Relaxed structures: VC

In VC, every V atom was replaced by Ti, Nb, Hf or W. Each began in the structure of VC, and the atoms and the lattice relaxed within its symmetry.

WC (Fm-3m), unstable to distortion according to a learned potential, relaxed in PBE (VASP):
{"group": "Fm-3m", "cell": {"a": 4.384}, "sites": [["C", "4b", 0, 0, 0.5], ["W", "4a", 0, 0, 0]]}

TiC (Fm-3m), held on the lattice of VC, relaxed in PBE (VASP):
{"group": "Fm-3m", "cell": {"a": 4.158}, "sites": [["C", "4b", 0, 0, 0.5], ["Ti", "4a", 0, 0, 0]]}
